Relaxed structures: CdMg2ZnO4

Biaxial strain was applied to CdMg2ZnO4 in the (001) plane. Positive strain is tensile. Indices refer to the conventional cell of the ordered crystal (Amm2). The atoms and the rest of the lattice relaxed, so that the only stress is the imposed one.

CdMg2ZnO4 (Amm2), -2.4% biaxial strain in the (001) plane, relaxed in PBEsol (VASP):
{"group": "Amm2", "cell": {"a": 3.251, "b": 7.698, "c": 8.406}, "sites": [["Cd", "2b", 0.5, 0, 0.1813], ["Mg", "4d", 0, 0.1803, 0.5051], ["O", "2a", 0, 0, 0.3439], ["O", "2a", 0, 0, 0.6811], ["O", "4e", 0.5, 0.1864, 0.9835], ["Zn", "2b", 0.5, 0, 0.8164]]}

CdMg2ZnO4 (Amm2), -1.2% biaxial strain in the (001) plane, relaxed in PBEsol (VASP):
{"group": "Amm2", "cell": {"a": 3.291, "b": 7.793, "c": 8.309}, "sites": [["Cd", "2b", 0.5, 0, 0.1813], ["Mg", "4d", 0, 0.1805, 0.505], ["O", "2a", 0, 0, 0.3432], ["O", "2a", 0, 0, 0.6823], ["O", "4e", 0.5, 0.1882, 0.9834], ["Zn", "2b", 0.5, 0, 0.8164]]}

CdMg2ZnO4 (Amm2), +1.2% biaxial strain in the (001) plane, relaxed in PBEsol (VASP):
{"group": "Amm2", "cell": {"a": 3.371, "b": 7.982, "c": 8.111}, "sites": [["Cd", "2b", 0.5, 0, 0.1812], ["Mg", "4d", 0, 0.1806, 0.5048], ["O", "2a", 0, 0, 0.3415], ["O", "2a", 0, 0, 0.685], ["O", "4e", 0.5, 0.1916, 0.9832], ["Zn", "2b", 0.5, 0, 0.8164]]}

CdMg2ZnO4 (Amm2), +2.4% biaxial strain in the (001) plane, relaxed in PBEsol (VASP):
{"group": "Amm2", "cell": {"a": 3.411, "b": 8.077, "c": 8.01}, "sites": [["Cd", "2b", 0.5, 0, 0.1812], ["Mg", "4d", 0, 0.1807, 0.5047], ["O", "2a", 0, 0, 0.3405], ["O", "2a", 0, 0, 0.6865], ["O", "4e", 0.5, 0.1933, 0.983], ["Zn", "2b", 0.5, 0, 0.8164]]}

CdMg2ZnO4 (Amm2), +2.4% biaxial strain in the (001) plane, other dimensions held, relaxed in PBEsol (VASP):
{"group": "Amm2", "cell": {"a": 3.411, "b": 8.077, "c": 8.21}, "sites": [["Cd", "2b", 0.5, 0, 0.1814], ["Mg", "4d", 0, 0.1804, 0.5038], ["O", "2a", 0, 0, 0.3411], ["O", "2a", 0, 0, 0.6847], ["O", "4e", 0.5, 0.191, 0.9841], ["Zn", "2b", 0.5, 0, 0.817]]}
